Computed properties of BaCa2Zn2CdIn (R-3m)

This crystal was derived from BaCa2Zn2In2 (R-3m) by making a 2 + 2 superlattice of In and Cd (0001) planes (on the ordered crystal's own axes).

How was it computed?
Structure relaxed by r2SCAN in a DFT program. Also run on that structure: the hybrid HSE06. Relaxed separately: PBEsol.

Computing times, on virtual CPUs of a shared AMD EPYC server
Method | k-points | One run
r2SCAN | 8×8×8 | 2.1 min on 2 CPUs
PBEsol | 8×8×8 | 75 s on 2 CPUs
HSE06 | 8×8×8 | 94 s on 16 CPUs
HSEsol | 8×8×8 | 94 s on 16 CPUs
One run is the wall time to compute the 14-atom cell from scratch, at fixed geometry with those k-points, plus any analysis of its bands, orbitals and charges, which differs between methods.

HSE06 tends to make a metal's bands too wide and its moments too large, so a GGA is often nearer to measurement. The density of states is a broadened average over interpolated bands, and can be 20% or more from the value at the Fermi level itself.

What does the calculation predict?
Property | r2SCAN | HSE06 | PBEsol
Formation energy (eV/atom) | −0.330 | n/a | −0.267
Volume per atom (Å³) | 29.96 | n/a | 28.70
Density of states within 0.4 eV of E_F (states/eV per atom) | 0.60 | 0.52 | 0.67

It has no band gap in r2SCAN. It has none in HSE06 or HSEsol either.

What is known of its stability?
At 0 K, the machine-learned potential PET-MAD-S 1.6 finds no imaginary vibration in a supercell of 56 atoms.

Where are the atoms?
The crystal is trigonal (R-3m). Its primitive cell in fractional coordinates:
a, b, c = 4.791, 4.791, 21.281 Å; α, β, γ = 83.54°, 96.46°, 120°
Ca 0.0645 0.9355 0.1934
Ca 0.5641 0.4359 0.6924
Ca 0.4359 0.5641 0.3076
Ca 0.9355 0.0645 0.8066
Zn 0.7066 0.2934 0.1197
Zn 0.2066 0.7934 0.6199
Zn 0.7934 0.2066 0.3801
Zn 0.2934 0.7066 0.8803
Cd 0.1266 0.8734 0.3798
Cd 0.8734 0.1266 0.6202
In 0.6264 0.3736 0.8791
In 0.3736 0.6264 0.1209
Ba 0 0 0
Ba 0.5 0.5 0.5